Computed properties of NaBSe2 (Amm2)

This crystal was built from AgBS2 (Pmc21; itself made from GeSe by substitution) by replacing Ag by Na, then replacing S by Se.

How was it computed?
We optimised the atoms and lattice with plane-wave PBE in VASP, keeping the symmetry. We then ran the hybrid HSE06@PBE (GPAW) on the result. For comparison we relaxed it with the machine-learned potential MACE-MPA-0.

Computing times, on virtual CPUs of a shared server
Method | k-points | One run
PBE (VASP) | 11×8×3 | not given
HSE06@PBE (GPAW) | 6×5×2 | 5.2 min on 2 CPUs
MACE-MPA-0 | n/a | under 1 s on 1 CPU
One run is the wall time to compute the 8-atom cell from scratch, at fixed geometry with those k-points, plus any analysis of its bands, orbitals and charges, which differs between methods.

Where are the atoms?
{"space_group": "Amm2 (No. 38)", "abc_angstrom": [3.42, 4.656, 13.064], "angles": [90, 90, 90], "sites": [["B", "2b", 0.5, 0, 0.0586], ["Se", "2a", 0, 0, 0.1458], ["Se", "2b", 0.5, 0, 0.9125], ["Na", "2a", 0, 0, 0.3831]]}

B has 3 Se at 1.91 to 2.05 Å.

What is known of its stability?
At 0 K, PBE finds no imaginary vibration at the zone centre, though MACE-MPA-0 finds a vibration that is very soft or unstable.

What does the calculation predict?
Property | PBE | HSE06@PBE | MACE-MPA-0
Band gap (eV) | 0.12 | 0.99 | n/a
Formation energy (eV/atom) | −0.408 | n/a | −0.459
Volume per atom (Å³) | 26.00 | n/a | 25.42
Bulk modulus (GPa) | 21 | n/a | 26
Shear modulus (GPa) | 8 | n/a | 11
Debye temperature from elasticity (K) | 182 | n/a | 210

The PBE gap is so narrow that the bands may be crossed or inverted. Local-orbital revPBE+D3(BJ) in the program CP2K has no result, as it failed a test of convergence. LAK in the program VASP has no result, as its relaxation didn't settle in 14 steps.